Relaxed structures: Ge3Si3N8

In Ge3Si3N8, one N atom in 16 (next to 3 Ge) was replaced by C or O. All runs used one cell of 28 atoms, in which the atoms and the lattice relaxed.

C substituting for N (next to 3 Ge) in Ge3Si3N8 (R3), 1 in 16, spin-polarized, relaxed in PBEsol (VASP):
{"group": "R3", "cell": {"a": 9.451, "c": 11.442}, "sites": [["C", "3a", 0, 0, 0.469], ["Ge", "9b", 0.0441, 0.2151, 0.4587], ["Ge", "9b", 0.0456, 0.2099, 0.9585], ["N", "3a", 0, 0, 0.2263], ["N", "3a", 0, 0, 0.7148], ["N", "3a", 0, 0, 0.9678], ["N", "9b", 0.0137, 0.5411, 0.0044], ["N", "9b", 0.0171, 0.5438, 0.505], ["N", "9b", 0.0187, 0.4818, 0.2657], ["N", "9b", 0.0272, 0.4857, 0.766], ["Si", "9b", 0.0395, 0.8321, 0.2092], ["Si", "9b", 0.0414, 0.833, 0.7067]]}

O substituting for N (next to 3 Ge) in Ge3Si3N8 (R3), 1 in 16, relaxed in PBEsol (VASP):
{"group": "R3", "cell": {"a": 9.435, "c": 11.534}, "sites": [["Ge", "9b", 0.046, 0.2184, 0.459], ["Ge", "9b", 0.0464, 0.2102, 0.9586], ["N", "3a", 0, 0, 0.2231], ["N", "3a", 0, 0, 0.7173], ["N", "3a", 0, 0, 0.9674], ["N", "9b", 0.0152, 0.5422, 0.0041], ["N", "9b", 0.0166, 0.5433, 0.5046], ["N", "9b", 0.0202, 0.4827, 0.2666], ["N", "9b", 0.024, 0.4857, 0.7655], ["O", "3a", 0, 0, 0.469], ["Si", "9b", 0.0396, 0.8328, 0.2084], ["Si", "9b", 0.0409, 0.8335, 0.7076]]}
